Relaxed structures: MgY2Se3

The outermost plane of Y on both faces of a (001) film of MgY2Se3 was replaced by Sc, Dy or Lu. The film has 6 atoms in its cell. They relaxed, at the in-plane lattice that an earlier step gave it.

A (001) film of MgY2Se3, about 9 Å thick (on the ordered crystal's own axes), relaxed in PBEsol (our DFT code):
6
Lattice="3.9519 0 0 0 3.9519 0 0 0 19.0145" pbc="T T F"
Se 1.976 1.976 6.497
Y 0 0 6.778
Se 0 0 9.507
Mg 1.976 1.976 9.507
Y 0 0 12.236
Se 1.976 1.976 12.517

A (001) film of MgY2Se3, about 9 Å thick (on the ordered crystal's own axes), relaxed in SG4 (VASP):
6
Lattice="3.9519 0 0 0 3.9519 0 0 0 19.0145" pbc="T T F"
Se 1.976 1.976 6.488
Y 0 0 6.789
Se 0 0 9.507
Mg 1.976 1.976 9.507
Y 0 0 12.226
Se 1.976 1.976 12.526

A (001) film of MgY2Se3, about 9 Å thick (on the ordered crystal's own axes), relaxed in r2SCAN (our DFT code):
6
Lattice="3.9519 0 0 0 3.9519 0 0 0 19.0145" pbc="T T F"
Se 1.976 1.976 6.454
Y 0 0 6.742
Se 0 0 9.507
Mg 1.976 1.976 9.507
Y 0 0 12.273
Se 1.976 1.976 12.56

A (001) film of MgY2Se3, about 9 Å thick (on the ordered crystal's own axes), with Sc for the outermost Y, relaxed in PBEsol (our DFT code):
6
Lattice="3.9519 0 0 0 3.9519 0 0 0 19.0237" pbc="T T F"
Se 1.976 1.976 6.725
Sc 0 0 6.953
Se 0 0 9.512
Mg 1.976 1.976 9.512
Sc 0 0 12.07
Se 1.976 1.976 12.299

A (001) film of MgY2Se3, about 9 Å thick (on the ordered crystal's own axes), with Sc for the outermost Y, relaxed in r2SCAN (our DFT code):
6
Lattice="3.9519 0 0 0 3.9519 0 0 0 19.0237" pbc="T T F"
Se 1.976 1.976 6.7
Sc 0 0 6.924
Se 0 0 9.512
Mg 1.976 1.976 9.512
Sc 0 0 12.1
Se 1.976 1.976 12.323

A (001) film of MgY2Se3, about 9 Å thick (on the ordered crystal's own axes), with Dy for the outermost Y, spin-polarized, relaxed in PBEsol (our DFT code) (doubtful):
6
Lattice="3.9519 0 0 0 3.9519 0 0 0 19.0237" pbc="T T F"
Se 1.976 1.976 6.582
Dy 0 0 6.739
Se 0 0 9.512
Mg 1.976 1.976 9.512
Dy 0 0 12.285
Se 1.976 1.976 12.441

A (001) film of MgY2Se3, about 9 Å thick (on the ordered crystal's own axes), with Dy for the outermost Y, spin-polarized, relaxed in r2SCAN (our DFT code):
6
Lattice="3.9519 0 0 0 3.9519 0 0 0 19.0237" pbc="T T F"
Se 1.976 1.976 6.517
Dy 0 0 6.687
Se 0 0 9.512
Mg 1.976 1.976 9.512
Dy 0 0 12.336
Se 1.976 1.976 12.507

A (001) film of MgY2Se3, about 9 Å thick (on the ordered crystal's own axes), with Lu for the outermost Y, relaxed in PBEsol (our DFT code):
6
Lattice="3.9519 0 0 0 3.9519 0 0 0 19.0237" pbc="T T F"
Se 1.976 1.976 6.561
Lu 0 0 6.85
Se 0 0 9.512
Mg 1.976 1.976 9.512
Lu 0 0 12.174
Se 1.976 1.976 12.463

A (001) film of MgY2Se3, about 9 Å thick (on the ordered crystal's own axes), with Lu for the outermost Y, relaxed in SG4 (VASP):
6
Lattice="3.9519 0 0 0 3.9519 0 0 0 19.0237" pbc="T T F"
Se 1.976 1.976 6.543
Lu 0 0 6.854
Se 0 0 9.512
Mg 1.976 1.976 9.512
Lu 0 0 12.17
Se 1.976 1.976 12.48

A (001) film of MgY2Se3, about 9 Å thick (on the ordered crystal's own axes), with Lu for the outermost Y, relaxed in r2SCAN (our DFT code):
6
Lattice="3.9519 0 0 0 3.9519 0 0 0 19.0237" pbc="T T F"
Se 1.976 1.976 6.541
Lu 0 0 6.826
Se 0 0 9.512
Mg 1.976 1.976 9.512
Lu 0 0 12.197
Se 1.976 1.976 12.483
